Tetragonal Hf2V2GeSi from first principles

The starting structure is that of HfVSi (P4/nmm), with half of the Si replaced by Ge in one ordered arrangement.

Structure relaxed by PBEsol in a DFT program. Relaxed separately: the machine-learned potential SevenNet-l3i5.

Computing times, on virtual CPUs of a shared Intel Xeon (Granite Rapids) server
Method | k-points | One run
PBEsol | 10×10×5 | 86 s on 1 CPU
r2SCAN | 10×10×5 | 61 s on 1 CPU
SevenNet-l3i5 | n/a | 1.3 s on 1 CPU
One run is the wall time to compute the 6-atom cell from scratch, at fixed geometry with those k-points, plus any analysis of its bands, orbitals and charges, which differs between methods.

The density of states is a broadened average over interpolated bands, and can be 20% or more from the value at the Fermi level itself.

The crystal is tetragonal (P4mm). Its primitive cell in extended XYZ format, in Å:
6
Lattice="3.6399 0 0 0 3.6399 0 0 0 7.1563" pbc="T T T"
Si 0 0 5.382
V 0 1.82 7.128
V 1.82 0 7.128
Ge 1.82 1.82 1.78
Hf 0 0 2.611
Hf 1.82 1.82 4.595

Property | PBEsol | SevenNet-l3i5
Formation energy (eV/atom) | −0.730 | −0.689
Volume per atom (Å³) | 15.80 | 16.35
Bulk modulus (GPa) | n/a | 148
Density of states at E_F (states/eV per atom) | 0.43 | n/a

It has no band gap in PBEsol, and the states at the Fermi level are mainly V d and Hf d.

At 0 K, SevenNet-l3i5 finds no imaginary vibration in a supercell of 24 atoms.